Relaxed structures: Cd2HgZnTe4

In Cd2HgZnTe4, one Hg atom in 4 was replaced by Li, Al or Ga. All runs used one cell of 32 atoms, in which the atoms and the lattice relaxed.

Cd2HgZnTe4 (R3m), relaxed in r2SCAN+D3(BJ):
{"group": "R3m", "cell": {"a": 4.526, "c": 44.607}, "sites": [["Cd", "3a", 0, 0, 0.252], ["Cd", "3a", 0, 0, 0.4997], ["Hg", "3a", 0, 0, 0.7469], ["Te", "3a", 0, 0, 0.1891], ["Te", "3a", 0, 0, 0.4368], ["Te", "3a", 0, 0, 0.6838], ["Te", "3a", 0, 0, 0.9413], ["Zn", "3a", 0, 0, 0.0004]]}

Cd2HgZnTe4 (R3m), relaxed in HSE06:
{"group": "R3m", "cell": {"a": 4.564, "c": 44.876}, "sites": [["Cd", "3a", 0, 0, 0.5003], ["Cd", "3a", 0, 0, 0.7481], ["Hg", "3a", 0, 0, 0.2527], ["Te", "3a", 0, 0, 0.059], ["Te", "3a", 0, 0, 0.3157], ["Te", "3a", 0, 0, 0.5634], ["Te", "3a", 0, 0, 0.8112], ["Zn", "3a", 0, 0, 0.9996]]}

Li substituting for Hg in Cd2HgZnTe4 (R3m), 1 in 4, relaxed in r2SCAN:
{"group": "R3m", "cell": {"a": 9.038, "c": 44.944}, "sites": [["Cd", "3a", 0, 0, 0.2516], ["Cd", "3a", 0, 0, 0.4988], ["Cd", "9b", 0.0005, 0.5002, 0.2519], ["Cd", "9b", 0.1672, 0.3345, 0.8318], ["Hg", "9b", 0.012, 0.506, 0.748], ["Li", "3a", 0, 0, 0.7449], ["Te", "3a", 0, 0, 0.1889], ["Te", "3a", 0, 0, 0.4362], ["Te", "3a", 0, 0, 0.6851], ["Te", "3a", 0, 0, 0.9417], ["Te", "9b", 0.0009, 0.5005, 0.9416], ["Te", "9b", 0.0156, 0.5078, 0.4363], ["Te", "9b", 0.1668, 0.3337, 0.018], ["Te", "9b", 0.1668, 0.3337, 0.5224], ["Zn", "3a", 0, 0, 0.0009], ["Zn", "9b", 0.1697, 0.3394, 0.3341]]}

Li substituting for Hg in Cd2HgZnTe4 (R3m), 1 in 4, relaxed in PBEsol:
{"group": "R3m", "cell": {"a": 8.948, "c": 44.495}, "sites": [["Cd", "3a", 0, 0, 0.2513], ["Cd", "3a", 0, 0, 0.4988], ["Cd", "9b", 0.0005, 0.5002, 0.2519], ["Cd", "9b", 0.167, 0.334, 0.8317], ["Hg", "9b", 0.0115, 0.5057, 0.7482], ["Li", "3a", 0, 0, 0.7446], ["Te", "3a", 0, 0, 0.1886], ["Te", "3a", 0, 0, 0.4363], ["Te", "3a", 0, 0, 0.6849], ["Te", "3a", 0, 0, 0.9417], ["Te", "9b", 0.0014, 0.5007, 0.9415], ["Te", "9b", 0.0174, 0.5087, 0.4362], ["Te", "9b", 0.1669, 0.3338, 0.0181], ["Te", "9b", 0.1669, 0.3338, 0.5224], ["Zn", "3a", 0, 0, 0.0011], ["Zn", "9b", 0.1692, 0.3384, 0.3342]]}

Li substituting for Hg in Cd2HgZnTe4 (R3m), 1 in 4, relaxed in r2SCAN+D3(BJ):
{"group": "R3m", "cell": {"a": 8.975, "c": 44.683}, "sites": [["Cd", "3a", 0, 0, 0.2515], ["Cd", "3a", 0, 0, 0.4987], ["Cd", "9b", 0.0006, 0.5003, 0.2519], ["Cd", "9b", 0.1671, 0.3341, 0.8316], ["Hg", "9b", 0.0125, 0.5062, 0.748], ["Li", "3a", 0, 0, 0.7447], ["Te", "3a", 0, 0, 0.1888], ["Te", "3a", 0, 0, 0.4361], ["Te", "3a", 0, 0, 0.6852], ["Te", "3a", 0, 0, 0.9418], ["Te", "9b", 0.0011, 0.5005, 0.9417], ["Te", "9b", 0.0175, 0.5088, 0.4362], ["Te", "9b", 0.1668, 0.3337, 0.5224], ["Te", "9b", 0.1669, 0.3337, 0.018], ["Zn", "3a", 0, 0, 0.001], ["Zn", "9b", 0.1696, 0.3391, 0.3343]]}

Li substituting for Hg in Cd2HgZnTe4 (R3m), 1 in 4, relaxed in HSE06:
{"group": "R3m", "cell": {"a": 9.05, "c": 45.012}, "sites": [["Cd", "3a", 0, 0, 0.501], ["Cd", "3a", 0, 0, 0.7484], ["Cd", "9b", 0.0011, 0.5005, 0.5015], ["Cd", "9b", 0.1669, 0.3338, 0.0815], ["Hg", "9b", 0.1721, 0.3443, 0.5853], ["Li", "3a", 0, 0, 0.255], ["Te", "3a", 0, 0, 0.0585], ["Te", "3a", 0, 0, 0.3147], ["Te", "3a", 0, 0, 0.5637], ["Te", "3a", 0, 0, 0.8113], ["Te", "9b", 0.0004, 0.5002, 0.3151], ["Te", "9b", 0.0006, 0.5003, 0.8111], ["Te", "9b", 0.1671, 0.3342, 0.392], ["Te", "9b", 0.174, 0.348, 0.897], ["Zn", "3a", 0, 0, 0.9991], ["Zn", "9b", 0.0061, 0.5031, 0.9993]]}

Al substituting for Hg in Cd2HgZnTe4 (R3m), 1 in 4, relaxed in r2SCAN:
{"group": "R3m", "cell": {"a": 9.131, "c": 44.654}, "sites": [["Al", "3a", 0, 0, 0.252], ["Cd", "3a", 0, 0, 0.4994], ["Cd", "3a", 0, 0, 0.7488], ["Cd", "9b", 0.1671, 0.3343, 0.0808], ["Cd", "9b", 0.169, 0.3381, 0.834], ["Hg", "9b", 0.0041, 0.502, 0.2534], ["Te", "3a", 0, 0, 0.0591], ["Te", "3a", 0, 0, 0.3123], ["Te", "3a", 0, 0, 0.5625], ["Te", "3a", 0, 0, 0.8131], ["Te", "9b", 0.0002, 0.5001, 0.8108], ["Te", "9b", 0.1668, 0.3335, 0.3917], ["Te", "9b", 0.1672, 0.3343, 0.65], ["Te", "9b", 0.1758, 0.3516, 0.8982], ["Zn", "3a", 0, 0, 0.9999], ["Zn", "9b", 0.1683, 0.3366, 0.3321]]}

Al substituting for Hg in Cd2HgZnTe4 (R3m), 1 in 4, relaxed in PBEsol:
{"group": "R3m", "cell": {"a": 9.04, "c": 44.248}, "sites": [["Al", "3a", 0, 0, 0.748], ["Cd", "3a", 0, 0, 0.2513], ["Cd", "3a", 0, 0, 0.5008], ["Cd", "9b", 0.0008, 0.5004, 0.2525], ["Cd", "9b", 0.0038, 0.5019, 0.4994], ["Hg", "9b", 0.169, 0.3379, 0.0798], ["Te", "3a", 0, 0, 0.1872], ["Te", "3a", 0, 0, 0.4377], ["Te", "3a", 0, 0, 0.6873], ["Te", "3a", 0, 0, 0.941], ["Te", "9b", 0.0003, 0.5001, 0.9415], ["Te", "9b", 0.0007, 0.5004, 0.6833], ["Te", "9b", 0.0148, 0.5074, 0.4353], ["Te", "9b", 0.167, 0.334, 0.5225], ["Zn", "3a", 0, 0, 0.0003], ["Zn", "9b", 0.002, 0.501, 0.0012]]}

Al substituting for Hg in Cd2HgZnTe4 (R3m), 1 in 4, relaxed in r2SCAN+D3(BJ):
{"group": "R3m", "cell": {"a": 9.071, "c": 44.383}, "sites": [["Al", "3a", 0, 0, 0.7479], ["Cd", "3a", 0, 0, 0.2511], ["Cd", "3a", 0, 0, 0.5005], ["Cd", "9b", 0.001, 0.5005, 0.2526], ["Cd", "9b", 0.0048, 0.5024, 0.4993], ["Hg", "9b", 0.1683, 0.3366, 0.0799], ["Te", "3a", 0, 0, 0.1869], ["Te", "3a", 0, 0, 0.4375], ["Te", "3a", 0, 0, 0.6875], ["Te", "3a", 0, 0, 0.941], ["Te", "9b", 0.0004, 0.5002, 0.9417], ["Te", "9b", 0.001, 0.5005, 0.6833], ["Te", "9b", 0.018, 0.509, 0.4352], ["Te", "9b", 0.1668, 0.3335, 0.5225], ["Zn", "3a", 0, 0, 0.0003], ["Zn", "9b", 0.0029, 0.5014, 0.0013]]}

Al substituting for Hg in Cd2HgZnTe4 (R3m), 1 in 4, relaxed in HSE06:
{"group": "R3m", "cell": {"a": 9.165, "c": 44.607}, "sites": [["Al", "3a", 0, 0, 0.2515], ["Cd", "3a", 0, 0, 0.4997], ["Cd", "3a", 0, 0, 0.7486], ["Cd", "9b", 0.1669, 0.3339, 0.081], ["Cd", "9b", 0.1689, 0.3379, 0.834], ["Hg", "9b", 0.0042, 0.5021, 0.2527], ["Te", "3a", 0, 0, 0.0595], ["Te", "3a", 0, 0, 0.3119], ["Te", "3a", 0, 0, 0.5629], ["Te", "3a", 0, 0, 0.8131], ["Te", "9b", 0.0004, 0.5002, 0.0588], ["Te", "9b", 0.1667, 0.3334, 0.1445], ["Te", "9b", 0.1673, 0.3346, 0.6495], ["Te", "9b", 0.1754, 0.3508, 0.8984], ["Zn", "3a", 0, 0, 0.9999], ["Zn", "9b", 0.1687, 0.3373, 0.332]]}

Ga substituting for Hg in Cd2HgZnTe4 (R3m), 1 in 4, relaxed in r2SCAN:
{"group": "R3m", "cell": {"a": 9.131, "c": 44.633}, "sites": [["Cd", "3a", 0, 0, 0.2518], ["Cd", "3a", 0, 0, 0.5006], ["Cd", "9b", 0.0004, 0.5002, 0.2524], ["Cd", "9b", 0.0019, 0.501, 0.4993], ["Ga", "3a", 0, 0, 0.748], ["Hg", "9b", 0.1682, 0.3363, 0.08], ["Te", "3a", 0, 0, 0.1878], ["Te", "3a", 0, 0, 0.4373], ["Te", "3a", 0, 0, 0.6865], ["Te", "3a", 0, 0, 0.9411], ["Te", "9b", 0.0005, 0.5003, 0.6835], ["Te", "9b", 0.011, 0.5055, 0.4353], ["Te", "9b", 0.1669, 0.3338, 0.2749], ["Te", "9b", 0.1671, 0.3342, 0.5222], ["Zn", "3a", 0, 0, 0.0005], ["Zn", "9b", 0.001, 0.5005, 0.0012]]}

Ga substituting for Hg in Cd2HgZnTe4 (R3m), 1 in 4, relaxed in PBEsol:
{"group": "R3m", "cell": {"a": 9.041, "c": 44.223}, "sites": [["Cd", "3a", 0, 0, 0.4993], ["Cd", "3a", 0, 0, 0.7483], ["Cd", "9b", 0.1669, 0.3337, 0.081], ["Cd", "9b", 0.1676, 0.3352, 0.834], ["Ga", "3a", 0, 0, 0.252], ["Hg", "9b", 0.0033, 0.5017, 0.2534], ["Te", "3a", 0, 0, 0.059], ["Te", "3a", 0, 0, 0.3136], ["Te", "3a", 0, 0, 0.5626], ["Te", "3a", 0, 0, 0.8122], ["Te", "9b", 0.0003, 0.5002, 0.0585], ["Te", "9b", 0.0009, 0.5004, 0.8111], ["Te", "9b", 0.1669, 0.3338, 0.6499], ["Te", "9b", 0.1715, 0.343, 0.8979], ["Zn", "3a", 0, 0, 0.9994], ["Zn", "9b", 0.167, 0.334, 0.3321]]}

Ga substituting for Hg in Cd2HgZnTe4 (R3m), 1 in 4, relaxed in r2SCAN+D3(BJ):
{"group": "R3m", "cell": {"a": 9.072, "c": 44.365}, "sites": [["Cd", "3a", 0, 0, 0.4994], ["Cd", "3a", 0, 0, 0.7482], ["Cd", "9b", 0.1669, 0.3337, 0.081], ["Cd", "9b", 0.1676, 0.3351, 0.8341], ["Ga", "3a", 0, 0, 0.2521], ["Hg", "9b", 0.0029, 0.5014, 0.2534], ["Te", "3a", 0, 0, 0.0589], ["Te", "3a", 0, 0, 0.3135], ["Te", "3a", 0, 0, 0.5627], ["Te", "3a", 0, 0, 0.8122], ["Te", "9b", 0.0004, 0.5002, 0.0584], ["Te", "9b", 0.001, 0.5005, 0.8111], ["Te", "9b", 0.1669, 0.3338, 0.6499], ["Te", "9b", 0.1721, 0.3442, 0.898], ["Zn", "3a", 0, 0, 0.9994], ["Zn", "9b", 0.167, 0.3341, 0.332]]}

Ga substituting for Hg in Cd2HgZnTe4 (R3m), 1 in 4, relaxed in HSE06:
{"group": "R3m", "cell": {"a": 9.158, "c": 44.63}, "sites": [["Cd", "3a", 0, 0, 0.252], ["Cd", "3a", 0, 0, 0.5003], ["Cd", "9b", 0.0001, 0.5001, 0.252], ["Cd", "9b", 0.0006, 0.5003, 0.4993], ["Ga", "3a", 0, 0, 0.7489], ["Hg", "9b", 0.1677, 0.3354, 0.0807], ["Te", "3a", 0, 0, 0.1881], ["Te", "3a", 0, 0, 0.4369], ["Te", "3a", 0, 0, 0.6868], ["Te", "3a", 0, 0, 0.9407], ["Te", "9b", 0.0003, 0.5002, 0.684], ["Te", "9b", 0.0076, 0.5038, 0.4353], ["Te", "9b", 0.1671, 0.3341, 0.5219], ["Te", "9b", 0.1671, 0.3342, 0.2745], ["Zn", "3a", 0, 0, 0.0004], ["Zn", "9b", 0.0006, 0.5003, 0.001]]}
